Relaxed structures: Mg3Bi2

Films of Mg3Bi2 with (11-20) faces were cut to different thicknesses. Each has the bulk's composition, and bare surfaces. The in-plane lattice was held at the bulk's, and all atoms relaxed.

Mg3Bi2 (P-3m1), relaxed in r2SCAN (VASP):
{"group": "P-3m1", "cell": {"a": 4.67, "c": 7.418}, "sites": [["Bi", "2d", "1/3", "2/3", 0.2229], ["Mg", "1a", 0, 0, 0], ["Mg", "2d", "1/3", "2/3", 0.6284]]}

Mg3Bi2 (P-3m1), relaxed in PBE (SIESTA):
{"group": "P-3m1", "cell": {"a": 4.738, "c": 7.487}, "sites": [["Bi", "2d", "1/3", "2/3", 0.2192], ["Mg", "1a", 0, 0, 0], ["Mg", "2d", "1/3", "2/3", 0.6262]]}

The (11-20) surface of Mg3Bi2 (P-3m1), 4.7 Å film, relaxed in PBEsol (VASP):
10
Lattice="7.3279 0 0 0 8.0679 0 0 0 15.329" pbc="T T F"
Bi 5.599 1.532 6.189
Bi 1.728 6.535 6.189
Mg 2.703 1.211 6.753
Mg 4.625 6.857 6.753
Mg 0 4.034 7.348
Mg 0 0 7.98
Mg 4.625 2.823 8.576
Mg 2.703 5.245 8.576
Bi 1.728 2.501 9.14
Bi 5.599 5.566 9.14

The (11-20) surface of Mg3Bi2 (P-3m1), 4.7 Å film, relaxed in r2SCAN (VASP):
10
Lattice="7.4183 0 0 0 8.0879 0 0 0 15.329" pbc="T T F"
Bi 5.644 1.54 6.179
Bi 1.774 6.548 6.179
Mg 2.751 1.199 6.767
Mg 4.667 6.889 6.767
Mg 0 4.044 7.411
Mg 0 0 7.918
Mg 4.667 2.845 8.562
Mg 2.751 5.243 8.562
Bi 1.774 2.504 9.15
Bi 5.644 5.584 9.15

The (11-20) surface of Mg3Bi2 (P-3m1), 4.7 Å film, relaxed in PBE (SIESTA):
10
Lattice="7.4857 0 0 0 8.2077 0 0 0 15.329" pbc="T T F"
Bi 5.704 1.576 6.121
Bi 1.782 6.632 6.121
Mg 2.763 1.218 6.771
Mg 4.722 6.99 6.771
Mg 0 4.104 7.429
Mg 0 0 7.9
Mg 4.722 2.886 8.558
Mg 2.763 5.322 8.558
Bi 1.782 2.528 9.208
Bi 5.704 5.679 9.208

The (11-20) surface of Mg3Bi2 (P-3m1), 7.0 Å film, relaxed in PBEsol (VASP):
15
Lattice="7.3279 0 0 0 8.0679 0 0 0 17.658" pbc="T T F"
Bi 5.749 1.391 6.277
Bi 1.579 6.676 6.277
Mg 2.795 1.249 6.522
Mg 4.533 6.819 6.522
Mg 0 4.034 6.921
Mg 0 0 8.829
Mg 4.823 2.477 8.829
Bi 1.754 2.666 8.829
Bi 5.574 5.402 8.829
Mg 2.505 5.591 8.829
Mg 0 4.034 10.737
Mg 2.795 1.249 11.136
Mg 4.533 6.819 11.136
Bi 5.749 1.391 11.38
Bi 1.579 6.676 11.38

The (11-20) surface of Mg3Bi2 (P-3m1), 7.0 Å film, relaxed in PBE (SIESTA):
15
Lattice="7.4857 0 0 0 8.2077 0 0 0 17.658" pbc="T T F"
Bi 5.884 1.395 6.208
Bi 1.602 6.812 6.208
Mg 2.882 1.288 6.48
Mg 4.604 6.919 6.48
Mg 0 4.104 6.905
Mg 0 0 8.829
Mg 4.983 2.464 8.829
Bi 1.822 2.736 8.829
Bi 5.664 5.472 8.829
Mg 2.503 5.743 8.829
Mg 0 4.104 10.752
Mg 2.882 1.288 11.178
Mg 4.604 6.919 11.178
Bi 5.884 1.395 11.45
Bi 1.602 6.812 11.45

The (11-20) surface of Mg3Bi2 (P-3m1), 9.3 Å film, relaxed in PBEsol (VASP):
20
Lattice="7.3279 0 0 0 8.0679 0 0 0 19.9869" pbc="T T F"
Bi 5.658 1.478 6.228
Bi 1.67 6.589 6.228
Mg 2.719 1.218 6.63
Mg 4.609 6.85 6.63
Mg 0 4.034 6.979
Mg 0 0 8.343
Mg 4.645 2.687 8.675
Mg 2.683 5.381 8.675
Bi 1.637 2.631 8.913
Bi 5.691 5.437 8.913
Bi 5.691 1.403 11.074
Bi 1.637 6.665 11.074
Mg 2.683 1.347 11.312
Mg 4.645 6.721 11.312
Mg 0 4.034 11.644
Mg 0 0 13.008
Mg 4.609 2.816 13.357
Mg 2.719 5.252 13.357
Bi 1.67 2.556 13.759
Bi 5.658 5.512 13.759

The (11-20) surface of Mg3Bi2 (P-3m1), 9.3 Å film, relaxed in PBE (SIESTA):
20
Lattice="7.4857 0 0 0 8.2077 0 0 0 19.9869" pbc="T T F"
Bi 5.74 1.55 6.053
Bi 1.746 6.657 6.053
Mg 2.783 1.213 6.606
Mg 4.703 6.994 6.606
Mg 0 4.104 7.055
Mg 0 0 8.07
Mg 4.74 2.761 8.583
Mg 2.746 5.446 8.583
Bi 1.698 2.627 8.926
Bi 5.788 5.581 8.926
Bi 5.788 1.477 11.061
Bi 1.698 6.731 11.061
Mg 2.746 1.342 11.404
Mg 4.74 6.865 11.404
Mg 0 4.104 11.917
Mg 0 0 12.932
Mg 4.703 2.891 13.381
Mg 2.783 5.317 13.381
Bi 1.746 2.554 13.934
Bi 5.74 5.654 13.934
